Cubic Co2Cu3Al from first principles

The starting structure is that of Ni2Zn3Si (Fd-3m), with Ni replaced by Co, Zn replaced by Cu, and Si replaced by Al.

VASP relaxed the atoms and the lattice in PBE, with PBE PAW potentials (Al, Co, Cu), a 520 eV cutoff, Gaussian smearing of 0.1 eV and 4×4×4 k-points along the computed cell's own vectors. The spins are collinear and spin–orbit coupling is left out, so no moment has an orbital part. An atom's moment is the part within a sphere round it, so the atoms' moments needn't add up to the cell's. In a test, such moments on V to Ni lay typically 0.2 to 0.4 μB from measured ordered moments. In a test, a search of spin orders like the one below ended with antiparallel spins for three in four known antiferromagnets, and with parallel ones for seven in eight ferromagnets.

Computing times, on virtual CPUs of a shared Intel Xeon server
Method | k-points | Work | Runs | Total CPU time
PBE (VASP) | 4×4×4 | 1 cell of 24 atoms, relaxed | 4 | 2 h
A total includes any relaxation, mostly from another method's geometry, and further runs for band edges, spin states, other properties or references, whose cells and meshes can differ.

The PBE formation energy is against the pure elements, each relaxed by the same method, and has no fitted corrections. In a test on known compounds, such values lay typically 0.05 eV per atom from measured enthalpies, and over 0.18 in one case of ten.

Property | Method and value
Net spin moment of the 24-atom cell | PBE gives 6.04 μB
Formation energy | PBE gives 0.109 eV/atom
Volume | PBE gives 12.47 Å³ per atom

In PBE the state given has parallel spins, and no gap or one of under 0.1 eV. Its spins started with sizes of 2.5 μB on Co. The crystal was first relaxed from a start with parallel spins, and two other patterns of signs were then tried at that geometry. The first state is the one given. The nearest other had antiparallel spins that cancel, and lay 12 meV per atom of Co above it. An order that wasn't tried may lie lower. The relaxation kept the symmetry of the atoms and their starting spins. Any distortions of under 0.02 Å were then averaged out.

As the formation energy is positive, the crystal is unstable against its elements in this method.

The crystal is cubic (Fd-3m). Its 24-atom cell in extended XYZ format, in Å:
24
Lattice="0 5.3095 5.3095 5.3095 0 5.3095 5.3095 5.3095 0" pbc="T T T"
Al 1.327 3.982 3.982
Al 3.982 1.327 3.982
Al 3.982 3.982 1.327
Al 1.327 1.327 1.327
Co 9.724 6.205 6.205
Co 6.205 9.724 6.205
Co 6.205 6.205 9.724
Co 9.724 9.724 9.724
Co 3.55 7.069 7.069
Co 7.069 3.55 7.069
Co 7.069 7.069 3.55
Co 3.55 3.55 3.55
Cu 5.31 5.31 3.353
Cu 5.31 5.31 7.266
Cu 5.31 3.353 5.31
Cu 5.31 7.266 5.31
Cu 3.353 5.31 5.31
Cu 7.266 5.31 5.31
Cu 7.964 7.964 9.921
Cu 7.964 7.964 6.007
Cu 7.964 9.921 7.964
Cu 7.964 6.007 7.964
Cu 9.921 7.964 7.964
Cu 6.007 7.964 7.964

Spin moments in μB, in the same order of atoms:
PBE: −0.03 −0.03 −0.03 −0.03 0.74 0.74 0.74 0.74 0.74 0.74 0.74 0.74 0.03 0.03 0.03 0.03 0.03 0.03 0.03 0.03 0.03 0.03 0.03 0.03